Relaxed structures: K2CdSe2O6

The amount of Sr in K2CdSe2O6 was varied, by putting it in place of one K atom in cells of 44 and 22 atoms. In each cell the atoms and the lattice relaxed.

K2CdSe2O6 (R-3m), relaxed in PBEsol (VASP):
{"group": "R-3m", "cell": {"a": 5.701, "c": 18.925}, "sites": [["Cd", "3a", 0, 0, 0], ["K", "6c", 0, 0, 0.1964], ["O", "18h", 0.0186, 0.5093, 0.2523], ["Se", "6c", 0, 0, 0.3758]]}

Sr substituting for K in K2CdSe2O6 (R-3m), 12.5% Sr, spin-polarized, relaxed in PBEsol (VASP):
{"group": "R3", "cell": {"a": 11.345, "c": 19.259}, "sites": [["Cd", "3a", 0, 0, 0.9827], ["Cd", "9b", 0.1603, 0.3376, 0.3333], ["K", "3a", 0, 0, 0.7976], ["K", "9b", 0.1665, 0.8206, 0.5259], ["K", "9b", 0.1701, 0.3556, 0.1405], ["O", "9b", 0.0037, 0.7292, 0.2543], ["O", "9b", 0.0068, 0.7824, 0.7421], ["O", "9b", 0.0162, 0.2861, 0.7451], ["O", "9b", 0.0633, 0.9061, 0.4122], ["O", "9b", 0.0802, 0.1915, 0.9062], ["O", "9b", 0.1338, 0.4524, 0.9221], ["O", "9b", 0.1504, 0.0304, 0.5896], ["O", "9b", 0.1896, 0.1299, 0.1083], ["Se", "3a", 0, 0, 0.3739], ["Se", "3a", 0, 0, 0.6274], ["Se", "9b", 0.1595, 0.8234, 0.9542], ["Se", "9b", 0.1678, 0.8179, 0.7174], ["Sr", "3a", 0, 0, 0.1906]]}

Sr substituting for K in K2CdSe2O6 (R-3m), 25% Sr, relaxed in PBEsol (VASP):
22
Lattice="2.8758 4.9793 0.0003 5.7509 0.0004 0 -0.0001 -3.3202 -12.4935" pbc="T T T"
Cd 8.614 1.666 -12.462
Se 5.739 0.006 -11.687
O 5.998 -1.539 -10.979
O 4.271 0.555 -10.979
O 6.947 1.004 -10.979
K 2.862 -1.654 -9.889
K 2.862 1.667 -8.799
O 4.554 -1.021 -7.729
O 1.467 -0.503 -7.73
O 5.438 1.545 -7.73
Se 5.737 0.007 -7.019
Cd 2.861 -1.653 -6.225
Se 2.863 1.666 -5.289
O 3.398 0.167 -4.581
O 7.048 1.954 -4.582
O 3.894 2.879 -4.58
Sr 5.738 0.007 -3.585
K 5.739 3.327 -2.497
O 1.563 0.73 -1.682
O 4.326 1.009 -1.681
O 2.702 3.262 -1.681
Se 2.863 1.666 -1.006
